Relaxed structures: AuCu3Al2

In AuCu3Al2, one Au atom in 8 was replaced by Pt or Hg. All runs used one cell of 48 atoms, in which the atoms and the lattice relaxed.

AuCu3Al2 (C2/c), relaxed in r2SCAN:
{"group": "C2/c", "cell": {"a": 5.275, "b": 5.274, "c": 11.867, "beta": 102.82}, "sites": [["Al", "8f", 0.1688, 0.375, 0.0878], ["Au", "4e", 0, 0.375, 0.75], ["Cu", "4e", 0, 0.1249, 0.25], ["Cu", "8f", 0.1616, 0.1251, 0.5734]]}

AuCu3Al2 (C2/c), relaxed in HSE06:
{"group": "C2/c", "cell": {"a": 5.309, "b": 5.308, "c": 11.961, "beta": 102.8}, "sites": [["Al", "8f", 0.1691, 0.3751, 0.0883], ["Au", "4e", 0, 0.375, 0.75], ["Cu", "4e", 0, 0.125, 0.25], ["Cu", "8f", 0.1619, 0.1251, 0.574]]}

Pt substituting for Au in AuCu3Al2 (C2/c), 1 in 8, relaxed in r2SCAN:
48
Lattice="-7.4487 -0.0004 0.0028 0.0004 7.4487 0.0028 -1.8578 1.8578 -11.5633" pbc="T T T"
Au -1.857 1.858 -11.56
Al -5.582 3.713 -9.686
Al -1.858 3.773 -9.736
Al -1.857 7.392 -9.736
Al -5.582 7.452 -9.685
Cu -7.453 1.859 -9.521
Cu -3.711 1.858 -9.523
Cu -7.432 5.582 -9.527
Cu -3.731 5.583 -9.529
Cu -7.452 3.722 -7.823
Cu -3.717 3.722 -7.826
Cu -7.451 7.444 -7.823
Cu -3.716 7.444 -7.822
Al -5.582 1.86 -7.652
Al -1.861 1.86 -7.686
Al -5.582 5.583 -7.658
Al -1.861 5.583 -7.65
Cu -7.449 1.859 -5.788
Cu -3.72 1.862 -5.78
Au -5.581 3.722 -5.776
Au -1.864 3.718 -5.78
Cu -7.446 5.584 -5.778
Cu -3.723 5.581 -5.77
Au -5.585 7.445 -5.778
Au -1.86 7.449 -5.781
Al -7.448 3.72 -3.908
Al -3.722 3.721 -3.874
Al -7.448 7.448 -3.897
Al -3.722 7.448 -3.906
Cu -5.586 1.865 -3.736
Cu -1.86 1.865 -3.735
Cu -5.586 5.579 -3.732
Cu -1.86 5.579 -3.735
Cu -7.447 1.85 -2.029
Cu -3.724 1.871 -2.037
Cu -7.448 5.598 -2.028
Cu -3.723 5.577 -2.037
Al -5.578 7.448 -1.87
Al -1.869 7.448 -1.872
Al -5.639 3.725 -1.822
Al -1.809 3.724 -1.824
Au -3.724 0 0.001
Cu -5.59 1.866 0.003
Cu -1.858 1.866 0.001
Au -3.723 3.725 -0.001
Pt 0.001 3.725 0.001
Cu -5.59 5.583 0.004
Cu -1.858 5.583 0.002

Pt substituting for Au in AuCu3Al2 (C2/c), 1 in 8, relaxed in PBEsol:
48
Lattice="-7.4266 -0.0006 0.0021 0.0006 7.4266 0.0021 -1.8533 1.8533 -11.5281" pbc="T T T"
Au -1.853 1.854 -11.525
Al -5.566 3.703 -9.66
Al -1.853 3.76 -9.709
Al -5.566 7.43 -9.659
Al -1.852 7.373 -9.709
Cu -7.432 1.854 -9.496
Cu -3.701 1.853 -9.498
Cu -7.412 5.567 -9.503
Cu -3.72 5.568 -9.504
Cu -7.43 3.711 -7.795
Cu -3.707 3.711 -7.798
Cu -7.43 7.422 -7.796
Cu -3.706 7.423 -7.794
Al -1.856 1.855 -7.658
Al -5.567 1.854 -7.626
Al -5.566 5.567 -7.632
Al -1.856 5.567 -7.624
Cu -7.427 1.854 -5.771
Cu -3.71 1.857 -5.763
Au -5.565 3.711 -5.76
Au -1.859 3.707 -5.763
Cu -7.424 5.568 -5.761
Cu -3.712 5.566 -5.753
Au -5.569 7.424 -5.761
Au -1.854 7.428 -5.764
Al -7.426 3.71 -3.9
Al -3.711 3.71 -3.868
Al -7.425 7.426 -3.89
Al -3.711 7.426 -3.898
Cu -5.57 1.86 -3.73
Cu -1.855 1.86 -3.728
Cu -5.57 5.562 -3.726
Cu -1.854 5.563 -3.729
Cu -7.425 1.846 -2.02
Cu -3.713 1.865 -2.028
Cu -7.426 5.58 -2.019
Cu -3.712 5.561 -2.028
Al -5.562 7.426 -1.863
Al -1.862 7.426 -1.864
Al -5.619 3.714 -1.815
Al -1.806 3.713 -1.817
Au -3.713 0 0.001
Cu -5.573 1.86 0.003
Cu -1.853 1.86 0.001
Au -3.712 3.713 -0.001
Pt 0.001 3.714 0.001
Cu -5.573 5.566 0.003
Cu -1.852 5.567 0.001

Pt substituting for Au in AuCu3Al2 (C2/c), 1 in 8, relaxed in HSE06:
48
Lattice="-7.4978 -0.0012 0.0031 0.0012 7.4978 0.0031 -1.8694 1.8694 -11.6503" pbc="T T T"
Au -1.869 1.87 -11.645
Al -5.618 3.735 -9.764
Al -1.869 3.808 -9.824
Al -1.867 7.429 -9.824
Al -5.618 7.502 -9.762
Cu -7.503 1.87 -9.599
Cu -3.733 1.87 -9.602
Cu -7.476 5.618 -9.605
Cu -3.758 5.619 -9.606
Cu -7.501 3.745 -7.875
Cu -3.74 3.745 -7.878
Cu -7.5 7.492 -7.876
Cu -3.74 7.493 -7.874
Al -5.619 1.871 -7.703
Al -1.874 1.872 -7.743
Al -5.618 5.618 -7.71
Al -1.873 5.619 -7.7
Cu -7.499 1.869 -5.833
Cu -3.743 1.875 -5.824
Au -5.618 3.745 -5.819
Au -1.875 3.743 -5.824
Cu -7.494 5.621 -5.821
Cu -3.747 5.617 -5.811
Au -5.62 7.494 -5.821
Au -1.871 7.498 -5.825
Al -7.496 3.743 -3.944
Al -3.746 3.744 -3.904
Al -7.496 7.496 -3.931
Al -3.745 7.497 -3.941
Cu -5.623 1.877 -3.77
Cu -1.872 1.877 -3.769
Cu -5.623 5.614 -3.765
Cu -1.871 5.615 -3.769
Cu -7.496 1.858 -2.038
Cu -3.748 1.884 -2.046
Cu -7.496 5.638 -2.036
Cu -3.746 5.612 -2.045
Al -5.612 7.497 -1.879
Al -1.882 7.498 -1.88
Al -5.686 3.749 -1.82
Al -1.81 3.749 -1.823
Au -3.748 0 0.002
Cu -5.626 1.877 0.004
Cu -1.871 1.878 0.002
Au -3.747 3.749 -0.002
Pt 0.001 3.749 0.002
Cu -5.625 5.62 0.005
Cu -1.87 5.62 0.002

Hg substituting for Au in AuCu3Al2 (C2/c), 1 in 8, relaxed in r2SCAN:
48
Lattice="-7.4753 0.0009 -0.0027 -0.0009 7.4753 -0.0027 -1.8732 1.8732 -11.5869" pbc="T T T"
Au -5.612 5.611 -11.587
Al -5.61 3.746 -9.705
Al -1.873 3.682 -9.654
Al -5.611 7.475 -9.707
Al -1.873 7.537 -9.655
Cu -7.467 1.872 -9.537
Cu -3.752 1.872 -9.534
Cu -7.483 5.611 -9.531
Cu -3.737 5.61 -9.529
Cu -7.475 3.741 -7.839
Cu -3.745 3.74 -7.835
Cu -7.475 7.48 -7.838
Cu -3.746 7.479 -7.838
Al -5.611 1.872 -7.675
Al -5.612 5.611 -7.67
Al -1.87 5.611 -7.678
Al -1.869 1.871 -7.636
Cu -7.475 1.872 -5.783
Cu -3.743 1.868 -5.795
Au -5.613 3.741 -5.801
Au -1.866 3.745 -5.795
Cu -7.478 5.609 -5.797
Cu -3.741 5.612 -5.809
Au -5.609 7.478 -5.797
Au -1.871 7.474 -5.792
Al -3.74 3.742 -3.954
Al -7.476 3.742 -3.914
Al -7.476 7.476 -3.925
Al -3.741 7.476 -3.917
Cu -5.607 1.866 -3.755
Cu -1.871 1.866 -3.754
Cu -5.608 5.612 -3.757
Cu -1.871 5.612 -3.753
Cu -7.476 1.875 -2.063
Cu -3.739 1.859 -2.055
Cu -7.476 5.605 -2.063
Cu -3.74 5.619 -2.056
Al -5.55 3.739 -1.937
Al -1.929 3.738 -1.936
Al -5.613 7.477 -1.888
Al -1.867 7.476 -1.887
Au -3.738 0 -0.001
Cu -5.599 1.863 -0.003
Cu -1.876 1.862 -0.001
Hg -0.001 3.737 -0.001
Cu -5.6 5.615 -0.004
Cu -1.876 5.614 -0.002
Au -0.001 7.475 -0.006

Hg substituting for Au in AuCu3Al2 (C2/c), 1 in 8, relaxed in PBEsol:
48
Lattice="-7.4512 0.0006 -0.0026 -0.0006 7.4512 -0.0026 -1.8669 1.8669 -11.5519" pbc="T T T"
Au -5.593 5.592 -11.552
Al -5.592 3.733 -9.681
Al -5.593 7.45 -9.682
Al -1.867 3.671 -9.629
Al -1.867 7.511 -9.63
Cu -7.443 1.866 -9.514
Cu -3.74 1.866 -9.512
Cu -7.458 5.593 -9.508
Cu -3.725 5.592 -9.506
Cu -7.451 3.728 -7.81
Cu -3.733 3.728 -7.807
Cu -7.451 7.455 -7.809
Cu -3.733 7.455 -7.81
Al -1.863 5.592 -7.651
Al -5.593 1.865 -7.648
Al -1.863 1.865 -7.609
Al -5.593 5.593 -7.644
Cu -7.451 1.865 -5.765
Cu -3.731 1.862 -5.777
Au -5.595 3.728 -5.783
Au -1.86 3.733 -5.777
Cu -7.454 5.591 -5.78
Cu -3.728 5.593 -5.792
Au -1.865 7.449 -5.774
Au -5.591 7.454 -5.78
Al -7.452 3.73 -3.906
Al -3.728 3.73 -3.945
Al -7.452 7.451 -3.916
Al -3.728 7.451 -3.909
Cu -5.589 5.594 -3.75
Cu -5.589 1.86 -3.747
Cu -1.865 1.86 -3.747
Cu -1.865 5.593 -3.746
Cu -7.452 1.869 -2.051
Cu -7.452 5.586 -2.051
Cu -3.727 1.853 -2.043
Cu -3.728 5.601 -2.043
Al -5.533 3.727 -1.927
Al -1.921 3.726 -1.925
Al -5.594 7.452 -1.877
Al -1.861 7.452 -1.876
Au -3.726 0 -0.001
Au 0 0 -0.002
Cu -5.581 1.856 -0.004
Cu -1.87 1.856 -0.001
Hg -0.001 3.725 -0.001
Cu -5.582 5.596 -0.004
Cu -1.87 5.596 -0.001

Hg substituting for Au in AuCu3Al2 (C2/c), 1 in 8, relaxed in HSE06:
48
Lattice="-7.5253 0.002 -0.0039 -0.002 7.5253 -0.0039 -1.8879 1.8879 -11.6822" pbc="T T T"
Au -5.652 5.651 -11.683
Cu -3.777 7.539 -11.684
Al -5.651 3.773 -9.793
Al -5.652 7.526 -9.795
Al -1.888 3.702 -9.734
Al -1.889 7.595 -9.735
Cu -7.518 1.887 -9.623
Cu -3.781 1.887 -9.621
Cu -3.764 5.65 -9.615
Cu -7.536 5.651 -9.618
Cu -7.527 3.768 -7.897
Cu -3.772 3.767 -7.894
Cu -7.528 7.532 -7.897
Cu -3.772 7.532 -7.897
Al -5.65 1.886 -7.733
Al -1.882 1.886 -7.689
Al -1.883 5.65 -7.736
Al -5.651 5.651 -7.728
Au -5.651 3.768 -5.85
Cu -3.767 5.651 -5.861
Cu -7.525 1.886 -5.829
Cu -3.77 1.882 -5.843
Au -1.88 3.771 -5.843
Cu -7.53 5.649 -5.847
Au -5.648 7.531 -5.847
Au -1.885 7.526 -5.84
Al -7.527 3.771 -3.954
Al -3.766 3.77 -3.997
Al -7.528 7.528 -3.966
Al -3.767 7.527 -3.957
Cu -5.645 1.881 -3.793
Cu -1.885 1.88 -3.792
Cu -5.647 5.651 -3.797
Cu -1.885 5.65 -3.793
Cu -7.527 1.89 -2.075
Cu -3.765 1.87 -2.066
Cu -7.528 5.643 -2.076
Cu -3.766 5.659 -2.067
Al -5.582 3.765 -1.955
Al -1.949 3.764 -1.953
Al -5.652 7.527 -1.899
Al -1.88 7.525 -1.897
Cu -5.638 1.876 -0.006
Cu -1.889 1.875 -0.002
Hg -0.002 3.762 -0.002
Cu -5.639 5.652 -0.006
Au -3.766 7.525 -0.006
Au -0.003 7.525 -0.007
